Relaxed structures: SiSn

The crystal structure of SiSn was changed from C222 to rocksalt, CsCl type or zinc blende. The composition was held, and the atoms and the lattice relaxed within each structure's symmetry.

SiSn (C222), unstable to distortion according to a learned potential, relaxed in r2SCAN (VASP):
{"group": "C222", "cell": {"a": 3.06, "b": 7.296, "c": 30.958}, "sites": [["Si", "2b", 0, 0.5, 0], ["Si", "2c", 0, 0.5, 0.5], ["Si", "4k", 0.25, 0.25, 0.1753], ["Si", "4k", 0.25, 0.25, 0.4508], ["Si", "4k", 0.25, 0.25, 0.9511], ["Sn", "4i", 0, 0, 0.1136], ["Sn", "4i", 0, 0, 0.3877], ["Sn", "4j", 0, 0.5, 0.2348], ["Sn", "4k", 0.25, 0.25, 0.6888]]}

SiSn (C222), unstable to distortion according to a learned potential, relaxed in PBE (VASP):
{"group": "C222", "cell": {"a": 3.067, "b": 7.302, "c": 31.435}, "sites": [["Si", "2b", 0, 0.5, 0], ["Si", "2c", 0, 0.5, 0.5], ["Si", "4k", 0.25, 0.25, 0.1737], ["Si", "4k", 0.25, 0.25, 0.4519], ["Si", "4k", 0.25, 0.25, 0.9521], ["Sn", "4i", 0, 0, 0.1123], ["Sn", "4i", 0, 0, 0.3886], ["Sn", "4j", 0, 0.5, 0.2333], ["Sn", "4k", 0.25, 0.25, 0.689]]}

SiSn (C222), unstable to distortion according to a learned potential, relaxed in LDA (CP2K):
{"group": "C222", "cell": {"a": 2.993, "b": 7.212, "c": 30.507}, "sites": [["Si", "2b", 0, 0.5, 0], ["Si", "2c", 0, 0.5, 0.5], ["Si", "4k", 0.25, 0.25, 0.1756], ["Si", "4k", 0.25, 0.25, 0.4505], ["Si", "4k", 0.25, 0.25, 0.9506], ["Sn", "4i", 0, 0, 0.1138], ["Sn", "4i", 0, 0, 0.3872], ["Sn", "4j", 0, 0.5, 0.2355], ["Sn", "4k", 0.25, 0.25, 0.6886]]}

SiSn (Fm-3m), relaxed in r2SCAN (VASP):
{"group": "Fm-3m", "cell": {"a": 5.619}, "sites": [["Si", "4b", 0, 0, 0.5], ["Sn", "4a", 0, 0, 0]]}

SiSn (Pm-3m), unstable to distortion according to a learned potential, relaxed in r2SCAN (VASP):
{"group": "Pm-3m", "cell": {"a": 3.47}, "sites": [["Si", "1b", 0.5, 0.5, 0.5], ["Sn", "1a", 0, 0, 0]]}

SiSn (Pm-3m), unstable to distortion according to a learned potential, relaxed in LDA (CP2K):
{"group": "Pm-3m", "cell": {"a": 3.427}, "sites": [["Si", "1b", 0.5, 0.5, 0.5], ["Sn", "1a", 0, 0, 0]]}

SiSn (F-43m), relaxed in LDA (CP2K):
{"group": "F-43m", "cell": {"a": 5.916}, "sites": [["Si", "4d", 0.25, 0.25, 0.75], ["Sn", "4a", 0, 0, 0]]}
